Computed properties of HfTa2NbC4 (R3m)

HfTa2NbC4 was built from HfTa2VC4 (R3m) by replacing V by Nb.

Method
The geometry is from PBEsol (VASP, 520 eV cutoff) under symmetry constraints. Values from the machine-learned potential PET-MAD-S 1.6 and LAK (VASP) follow a separate relaxation.

Computing times, on virtual CPUs of a shared server
Method | k-points | One run
PBEsol (VASP) | 14×14×14 | 2.4 min on 8 CPUs
LAK (VASP) | 14×14×14 | 2.9 min on 16 CPUs
PET-MAD-S 1.6 | n/a | under 1 s on 1 CPU
One run is the wall time to compute the 8-atom cell from scratch, at fixed geometry with those k-points, plus any analysis of its bands, orbitals and charges, which differs between methods.

The density of states is a broadened average over interpolated bands, and can be 20% or more from the value at the Fermi level itself. The formation energy's elemental references include diamond-cubic C.

Properties
Property | Method and value
Formation energy (eV/atom) | PBEsol gives −0.773, PET-MAD-S 1.6 gives −0.840
Volume per atom (Å³) | PBEsol gives 11.25, PET-MAD-S 1.6 gives 11.45, LAK gives 11.67
Bulk modulus (GPa) | PET-MAD-S 1.6 gives 250
Density of states at E_F (states/eV per atom) | PBEsol gives 0.29, LAK gives 0.27

It has no band gap in PBEsol, and the states at the Fermi level are mainly Ta d, Nb d and C p.

Stability
At 0 K, PET-MAD-S 1.6 finds no imaginary vibration in a supercell of 32 atoms.

Structure
data_HfTa2NbC4
_symmetry_space_group_name_H-M 'R3m'
_symmetry_Int_Tables_number 160
_cell_length_a 3.167
_cell_length_b 3.167
_cell_length_c 31.082
_cell_angle_alpha 90
_cell_angle_beta 90
_cell_angle_gamma 120
loop_
_atom_site_label
_atom_site_fract_x
_atom_site_fract_y
_atom_site_fract_z
C1 0 0 0.6228
C2 0 0 0.8743
C3 0 0 0.3767
C4 0 0 0.1261
Nb1 0 0 0.7513
Hf1 0 0 0.0001
Ta1 0 0 0.4998
Ta2 0 0 0.2487